Relaxed structures: ZrTe

In ZrTe, one Zr atom in 18 was replaced by Ca, V or Mn. All runs used one cell of 36 atoms, in which the atoms and the lattice relaxed.

ZrTe (P-6m2), relaxed in r2SCAN+rVV10:
{"group": "P-6m2", "cell": {"a": 3.784, "c": 3.867}, "sites": [["Te", "1d", "1/3", "2/3", 0.5], ["Zr", "1a", 0, 0, 0]]}

Ca substituting for Zr in ZrTe (P-6m2), 1 in 18, relaxed in r2SCAN:
{"group": "R3m", "cell": {"a": 11.477, "c": 23.28}, "sites": [["Ca", "3a", 0, 0, 0.6669], ["Te", "9b", 0.2206, 0.4412, 0.4187], ["Te", "9b", 0.2206, 0.4413, 0.2484], ["Te", "9b", 0.2209, 0.1105, 0.2495], ["Te", "9b", 0.2215, 0.1108, 0.4171], ["Te", "9b", 0.2216, 0.4433, 0.5836], ["Te", "9b", 0.2219, 0.4439, 0.7494], ["Zr", "3a", 0, 0, 0.1657], ["Zr", "3a", 0, 0, 0.3335], ["Zr", "3a", 0, 0, 0.5004], ["Zr", "3a", 0, 0, 0.8338], ["Zr", "3a", 0, 0, 0.9997], ["Zr", "18c", 0.0007, 0.3326, 0.1666], ["Zr", "18c", 0.0039, 0.3346, 0]]}

Ca substituting for Zr in ZrTe (P-6m2), 1 in 18, relaxed in PBEsol:
{"group": "R3m", "cell": {"a": 11.274, "c": 23.151}, "sites": [["Ca", "3a", 0, 0, 0.6669], ["Te", "9b", 0.2207, 0.4414, 0.4186], ["Te", "9b", 0.2207, 0.4415, 0.2485], ["Te", "9b", 0.2208, 0.1104, 0.2494], ["Te", "9b", 0.2214, 0.1107, 0.4172], ["Te", "9b", 0.2216, 0.4432, 0.5836], ["Te", "9b", 0.2219, 0.4437, 0.7493], ["Zr", "3a", 0, 0, 0.1657], ["Zr", "3a", 0, 0, 0.3335], ["Zr", "3a", 0, 0, 0.5006], ["Zr", "3a", 0, 0, 0.8336], ["Zr", "3a", 0, 0, 0.9997], ["Zr", "18c", 0.0006, 0.3326, 0.1667], ["Zr", "18c", 0.0039, 0.3351, 0]]}

Ca substituting for Zr in ZrTe (P-6m2), 1 in 18, relaxed in r2SCAN+rVV10:
{"group": "R3m", "cell": {"a": 11.416, "c": 23.249}, "sites": [["Ca", "3a", 0, 0, 0.6669], ["Te", "9b", 0.2207, 0.4413, 0.4186], ["Te", "9b", 0.2207, 0.4414, 0.2485], ["Te", "9b", 0.2209, 0.1104, 0.2495], ["Te", "9b", 0.2215, 0.1108, 0.4171], ["Te", "9b", 0.2216, 0.4433, 0.5836], ["Te", "9b", 0.2219, 0.4439, 0.7494], ["Zr", "3a", 0, 0, 0.1657], ["Zr", "3a", 0, 0, 0.3335], ["Zr", "3a", 0, 0, 0.5005], ["Zr", "3a", 0, 0, 0.8337], ["Zr", "3a", 0, 0, 0.9997], ["Zr", "18c", 0.0007, 0.3326, 0.1667], ["Zr", "18c", 0.0039, 0.3347, 0]]}

V substituting for Zr in ZrTe (P-6m2), 1 in 18, spin-polarized, relaxed in r2SCAN:
{"group": "R3m", "cell": {"a": 11.421, "c": 23.131}, "sites": [["Te", "9b", 0.2192, 0.1096, 0.7494], ["Te", "9b", 0.2198, 0.1099, 0.5843], ["Te", "9b", 0.2214, 0.1107, 0.4169], ["Te", "9b", 0.2219, 0.1109, 0.9172], ["Te", "9b", 0.2219, 0.4439, 0.7502], ["Te", "9b", 0.222, 0.444, 0.9163], ["V", "3a", 0, 0, 0.6624], ["Zr", "3a", 0, 0, 0.0005], ["Zr", "3a", 0, 0, 0.1667], ["Zr", "3a", 0, 0, 0.333], ["Zr", "3a", 0, 0, 0.5002], ["Zr", "3a", 0, 0, 0.8333], ["Zr", "18c", 0.0006, 0.3356, 0.1667], ["Zr", "18c", 0.0013, 0.3342, 0.0001]]}

V substituting for Zr in ZrTe (P-6m2), 1 in 18, spin-polarized, relaxed in PBEsol:
{"group": "R3m", "cell": {"a": 11.195, "c": 23.004}, "sites": [["Te", "9b", 0.2172, 0.1086, 0.2516], ["Te", "9b", 0.2173, 0.1086, 0.4149], ["Te", "9b", 0.2216, 0.1108, 0.5837], ["Te", "9b", 0.2218, 0.4436, 0.583], ["Te", "9b", 0.2219, 0.111, 0.0831], ["Te", "9b", 0.222, 0.444, 0.417], ["V", "3a", 0, 0, 0.3331], ["Zr", "3a", 0, 0, 0.1664], ["Zr", "3a", 0, 0, 0.5001], ["Zr", "3a", 0, 0, 0.6671], ["Zr", "3a", 0, 0, 0.8335], ["Zr", "3a", 0, 0, 0.9995], ["Zr", "18c", 0.0004, 0.3335, 0], ["Zr", "18c", 0.0006, 0.3356, 0.8333]]}

V substituting for Zr in ZrTe (P-6m2), 1 in 18, spin-polarized, relaxed in r2SCAN+rVV10:
{"group": "R3m", "cell": {"a": 11.359, "c": 23.105}, "sites": [["Te", "9b", 0.2189, 0.1094, 0.4159], ["Te", "9b", 0.2194, 0.1097, 0.251], ["Te", "9b", 0.2215, 0.1108, 0.0835], ["Te", "9b", 0.2219, 0.1109, 0.5839], ["Te", "9b", 0.2219, 0.4439, 0.4169], ["Te", "9b", 0.222, 0.444, 0.583], ["V", "3a", 0, 0, 0.3298], ["Zr", "3a", 0, 0, 0.1668], ["Zr", "3a", 0, 0, 0.5], ["Zr", "3a", 0, 0, 0.6672], ["Zr", "3a", 0, 0, 0.8333], ["Zr", "3a", 0, 0, 0.9997], ["Zr", "18c", 0.0006, 0.3355, 0.8333], ["Zr", "18c", 0.0011, 0.3342, 0.6668]]}

Mn substituting for Zr in ZrTe (P-6m2), 1 in 18, spin-polarized, relaxed in r2SCAN:
{"group": "R3m", "cell": {"a": 11.431, "c": 23.185}, "sites": [["Mn", "3a", 0, 0, 0.3334], ["Te", "9b", 0.2199, 0.11, 0.2496], ["Te", "9b", 0.22, 0.11, 0.4172], ["Te", "9b", 0.2219, 0.4438, 0.2505], ["Te", "9b", 0.2219, 0.4438, 0.4165], ["Te", "9b", 0.222, 0.111, 0.0831], ["Te", "9b", 0.2222, 0.4444, 0.583], ["Zr", "3a", 0, 0, 0.1662], ["Zr", "3a", 0, 0, 0.5008], ["Zr", "3a", 0, 0, 0.6668], ["Zr", "3a", 0, 0, 0.833], ["Zr", "3a", 0, 0, 0.9997], ["Zr", "18c", 0.0004, 0.3324, 0], ["Zr", "18c", 0.0013, 0.3345, 0.8333]]}

Mn substituting for Zr in ZrTe (P-6m2), 1 in 18, spin-polarized, relaxed in PBEsol:
{"group": "R3m", "cell": {"a": 11.216, "c": 23.055}, "sites": [["Mn", "3a", 0, 0, 0.3333], ["Te", "9b", 0.2183, 0.1091, 0.2501], ["Te", "9b", 0.2184, 0.1092, 0.4166], ["Te", "9b", 0.2218, 0.4437, 0.4166], ["Te", "9b", 0.2219, 0.4438, 0.2506], ["Te", "9b", 0.222, 0.444, 0.583], ["Te", "9b", 0.2221, 0.111, 0.083], ["Zr", "3a", 0, 0, 0.1661], ["Zr", "3a", 0, 0, 0.5008], ["Zr", "3a", 0, 0, 0.6669], ["Zr", "3a", 0, 0, 0.8331], ["Zr", "3a", 0, 0, 0.9996], ["Zr", "18c", 0.0002, 0.3346, 0.6667], ["Zr", "18c", 0.0003, 0.3319, 0.1667]]}

Mn substituting for Zr in ZrTe (P-6m2), 1 in 18, spin-polarized, relaxed in r2SCAN+rVV10:
{"group": "R3m", "cell": {"a": 11.367, "c": 23.16}, "sites": [["Mn", "3a", 0, 0, 0.3334], ["Te", "9b", 0.2196, 0.1098, 0.2497], ["Te", "9b", 0.2197, 0.1098, 0.4171], ["Te", "9b", 0.2219, 0.4437, 0.2506], ["Te", "9b", 0.2219, 0.4438, 0.4165], ["Te", "9b", 0.2221, 0.111, 0.0831], ["Te", "9b", 0.2222, 0.4443, 0.583], ["Zr", "3a", 0, 0, 0.1662], ["Zr", "3a", 0, 0, 0.5008], ["Zr", "3a", 0, 0, 0.6668], ["Zr", "3a", 0, 0, 0.833], ["Zr", "3a", 0, 0, 0.9997], ["Zr", "18c", 0.0005, 0.3325, 0], ["Zr", "18c", 0.0013, 0.3346, 0.8333]]}
